Relaxed structures: Ir4Ni

In Ir4Ni, a fraction x of the Ir atoms was replaced by Co. Every composition used one cell of 5 atoms with 4 of these sites, and the atoms and the lattice relaxed.

Ir4Ni (I4/m), relaxed in HSE06:
{"group": "I4/m", "cell": {"a": 5.944, "c": 3.779}, "sites": [["Ir", "8h", 0.1029, 0.6997, 0.5], ["Ni", "2a", 0, 0, 0]]}

CoIr3Ni (Cm), spin-polarized, relaxed in PBEsol:
{"group": "Cm", "cell": {"a": 8.198, "b": 3.686, "c": 5.822, "beta": 134.08}, "sites": [["Co", "2a", 0.2015, 0, 0.6018], ["Ir", "2a", 0.0992, 0.5, 0.7983], ["Ir", "2a", 0.2987, 0.5, 0.4028], ["Ir", "2a", 0.403, 0, 0.1985], ["Ni", "2a", 0.4976, 0.5, 0.9987]]}

CoIr3Ni (Cm), spin-polarized, relaxed in HSE06 (doubtful):
{"group": "Cm", "cell": {"a": 8.344, "b": 3.771, "c": 5.856, "beta": 133.94}, "sites": [["Co", "2a", 0.0971, 0.5, 0.3893], ["Ir", "2a", 0.1959, 0, 0.7919], ["Ir", "2a", 0.2999, 0.5, 0.2002], ["Ir", "2a", 0.4048, 0, 0.6145], ["Ni", "2a", 0.0022, 0, 0.0041]]}

Co2Ir2Ni (Cm), spin-polarized, relaxed in PBEsol:
{"group": "Cm", "cell": {"a": 8.032, "b": 3.606, "c": 5.697, "beta": 134.13}, "sites": [["Co", "2a", 0.2002, 0, 0.6023], ["Co", "2a", 0.4039, 0, 0.1995], ["Ir", "2a", 0.1019, 0.5, 0.8], ["Ir", "2a", 0.2962, 0.5, 0.3953], ["Ni", "2a", 0.4977, 0.5, 0.0028]]}

Co2Ir2Ni (Cm), spin-polarized, relaxed in HSE06:
{"group": "Cm", "cell": {"a": 8.234, "b": 3.751, "c": 5.826, "beta": 134.51}, "sites": [["Co", "2a", 0.1985, 0, 0.6013], ["Co", "2a", 0.3991, 0, 0.1912], ["Ir", "2a", 0.1029, 0.5, 0.8057], ["Ir", "2a", 0.2986, 0.5, 0.399], ["Ni", "2a", 0.001, 0, 0.0028]]}

Co3IrNi (Cm), spin-polarized, relaxed in PBEsol:
{"group": "Cm", "cell": {"a": 7.916, "b": 3.564, "c": 5.585, "beta": 134.78}, "sites": [["Co", "2a", 0.0998, 0.5, 0.7978], ["Co", "2a", 0.2026, 0, 0.6101], ["Co", "2a", 0.4019, 0, 0.1984], ["Ir", "2a", 0.2997, 0.5, 0.3963], ["Ni", "2a", 0.496, 0.5, 0.9974]]}

Co3IrNi (Cm), spin-polarized, relaxed in HSE06:
{"group": "Cm", "cell": {"a": 7.884, "b": 3.827, "c": 5.511, "beta": 131.73}, "sites": [["Co", "2a", 0.0957, 0.5, 0.7931], ["Co", "2a", 0.2063, 0, 0.6056], ["Co", "2a", 0.3973, 0, 0.1936], ["Ir", "2a", 0.3036, 0.5, 0.3991], ["Ni", "2a", 0.4971, 0.5, 0.0086]]}
